Relaxed structures: Zr2S3Te

In strained Zr2S3Te, one S atom in 12 (site 1 of 3) was replaced by Cl, Sb or I. All runs used one cell of 24 atoms, in which the atoms and the lattice normal to the strained plane relaxed.

Zr2S3Te (P3m1), under +3% of biaxial strain in the (0001) plane (on the ordered crystal's own axes), relaxed in PBE+D3(BJ):
{"group": "P3m1", "cell": {"a": 3.702, "c": 12.11}, "sites": [["S", "1a", 0, 0, 0.616], ["S", "1a", 0, 0, 0.8673], ["S", "1c", "2/3", "1/3", 0.3892], ["Te", "1c", "2/3", "1/3", 0.1097], ["Zr", "1a", 0, 0, 0.2761], ["Zr", "1c", "2/3", "1/3", 0.7418]]}

Cl substituting for S (site 1 of 3) in Zr2S3Te (P3m1), under +3% of biaxial strain in the (0001) plane (on the ordered crystal's own axes), 1 in 12, relaxed in PBE+D3(BJ):
{"group": "P3m1", "cell": {"a": 7.404, "c": 12.318}, "sites": [["Cl", "1a", 0, 0, 0.1286], ["S", "1a", 0, 0, 0.3732], ["S", "1b", "1/3", "2/3", 0.6104], ["S", "3d", 0.0007, 0.5004, 0.3862], ["S", "3d", 0.3315, 0.1657, 0.6111], ["S", "3d", 0.5001, 0.0002, 0.1361], ["Te", "1b", "1/3", "2/3", 0.8862], ["Te", "3d", 0.3349, 0.1675, 0.8868], ["Zr", "1a", 0, 0, 0.7234], ["Zr", "1b", "1/3", "2/3", 0.2548], ["Zr", "3d", 0.0002, 0.5001, 0.7222], ["Zr", "3d", 0.3492, 0.1746, 0.2653]]}

Sb substituting for S (site 1 of 3) in Zr2S3Te (P3m1), under +3% of biaxial strain in the (0001) plane (on the ordered crystal's own axes), 1 in 12, relaxed in PBE+D3(BJ):
{"group": "P3m1", "cell": {"a": 7.404, "c": 12.062}, "sites": [["S", "1a", 0, 0, 0.3506], ["S", "1b", "1/3", "2/3", 0.6133], ["S", "3d", 0.0103, 0.5052, 0.3904], ["S", "3d", 0.3347, 0.1674, 0.6111], ["S", "3d", 0.5016, 0.0032, 0.1324], ["Sb", "1a", 0, 0, 0.12], ["Te", "1b", "1/3", "2/3", 0.8933], ["Te", "3d", 0.3282, 0.1641, 0.891], ["Zr", "1a", 0, 0, 0.7194], ["Zr", "1b", "1/3", "2/3", 0.258], ["Zr", "3d", 0.0016, 0.5008, 0.7266], ["Zr", "3d", 0.3648, 0.1824, 0.2637]]}

I substituting for S (site 1 of 3) in Zr2S3Te (P3m1), under +3% of biaxial strain in the (0001) plane (on the ordered crystal's own axes), 1 in 12, relaxed in PBE+D3(BJ):
{"group": "P3m1", "cell": {"a": 7.404, "c": 12.62}, "sites": [["I", "1a", 0, 0, 0.1141], ["S", "1a", 0, 0, 0.3736], ["S", "1b", "1/3", "2/3", 0.6091], ["S", "3d", 0.0069, 0.5035, 0.3901], ["S", "3d", 0.3308, 0.1654, 0.6097], ["S", "3d", 0.5017, 0.0033, 0.1449], ["Te", "1b", "1/3", "2/3", 0.8791], ["Te", "3d", 0.3375, 0.1687, 0.8785], ["Zr", "1a", 0, 0, 0.7203], ["Zr", "1b", "1/3", "2/3", 0.2577], ["Zr", "3d", 0.0006, 0.5003, 0.7179], ["Zr", "3d", 0.3539, 0.1769, 0.2743]]}
